Orthorhombic Ta4VPd from first principles

Ta4VPd was modelled from V5Pd (Cmmm) by replacing 80% of the V by Ta in an ordered pattern.

Method
The geometry is from r2SCAN (VASP, 500 eV cutoff) under symmetry constraints. Values from PBEsol (VASP), the machine-learned potential MACE-MPA-0 and optPBE-vdW (VASP) follow a separate relaxation.

Computing times, on virtual CPUs of a shared Intel Xeon server
Method | k-points | One run
r2SCAN (VASP) | 9×9×12 | 4.5 min on 4 CPUs
PBEsol (VASP) | 9×9×12 | 2.7 min on 2 CPUs
optPBE-vdW (VASP) | 9×9×12 | 2.7 min on 4 CPUs
MACE-MPA-0 | n/a | under 1 s on 1 CPU
One run is the wall time to compute the 6-atom cell from scratch, at fixed geometry with those k-points, plus any analysis of its bands, orbitals and charges, which differs between methods.

optPBE-vdW is a nonlocal van der Waals functional whose exchange was fitted to molecular dimers. The density of states is a broadened average over interpolated bands, and can be 20% or more from the value at the Fermi level itself.

Properties
Property | Method and value
Formation energy (eV/atom) | r2SCAN gives −0.072, PBEsol gives −0.076, MACE-MPA-0 gives −0.081, optPBE-vdW gives −0.068
Volume per atom (Å³) | r2SCAN gives 16.71, PBEsol gives 16.33, MACE-MPA-0 gives 16.91, optPBE-vdW gives 17.02
Bulk modulus (GPa) | MACE-MPA-0 gives 196
Density of states within 0.4 eV of E_F (states/eV per atom) | r2SCAN gives 0.88, PBEsol gives 0.94, optPBE-vdW gives 0.99

It has no band gap in r2SCAN, and the states at the Fermi level are mainly Ta d and V d.

Stability
At 0 K, MACE-MPA-0 finds no imaginary vibration in a supercell of 24 atoms. Its r2SCAN energy of mixing from V5Pd and Ta5Pd in the Cmmm structure is +9 meV/atom.

Structure
data_Ta4VPd
_symmetry_space_group_name_H-M 'Amm2'
_symmetry_Int_Tables_number 38
_cell_length_a 3.244
_cell_length_b 4.657
_cell_length_c 13.273
_cell_angle_alpha 90
_cell_angle_beta 90
_cell_angle_gamma 90
loop_
_atom_site_label
_atom_site_fract_x
_atom_site_fract_y
_atom_site_fract_z
Ta1 0 0 0.0074
Ta2 0 0 0.3253
Ta3 0 0 0.6676
V1 0.5 0 0.1645
Ta4 0.5 0 0.8356
Pd1 0.5 0 0.4995